Relaxed structures: Hf2N

Hydrostatic pressure was applied to Hf2N. The atoms and the lattice relaxed at each pressure.

Hf2N (P42/mnm), at 4 GPa, relaxed in r2SCAN (VASP):
{"group": "P4_2/mnm", "cell": {"a": 5.28, "c": 3.223}, "sites": [["Hf", "4f", 0.2046, 0.7954, 0.5], ["N", "2a", 0, 0, 0]]}

Hf2N (P42/mnm), at 4 GPa, relaxed in PBEsol (VASP):
{"group": "P4_2/mnm", "cell": {"a": 5.255, "c": 3.203}, "sites": [["Hf", "4f", 0.2048, 0.7952, 0.5], ["N", "2a", 0, 0, 0]]}

Hf2N (P42/mnm), at 8 GPa, relaxed in r2SCAN (VASP):
{"group": "P4_2/mnm", "cell": {"a": 5.249, "c": 3.205}, "sites": [["Hf", "4f", 0.2049, 0.7951, 0.5], ["N", "2a", 0, 0, 0]]}

Hf2N (P42/mnm), at 8 GPa, relaxed in PBEsol (VASP):
{"group": "P4_2/mnm", "cell": {"a": 5.224, "c": 3.186}, "sites": [["Hf", "4f", 0.205, 0.795, 0.5], ["N", "2a", 0, 0, 0]]}

Hf2N (P42/mnm), at 16 GPa, relaxed in r2SCAN (VASP):
{"group": "P4_2/mnm", "cell": {"a": 5.193, "c": 3.174}, "sites": [["Hf", "4f", 0.2052, 0.7948, 0.5], ["N", "2a", 0, 0, 0]]}

Hf2N (P42/mnm), at 16 GPa, relaxed in PBEsol (VASP):
{"group": "P4_2/mnm", "cell": {"a": 5.17, "c": 3.154}, "sites": [["Hf", "4f", 0.2053, 0.7947, 0.5], ["N", "2a", 0, 0, 0]]}
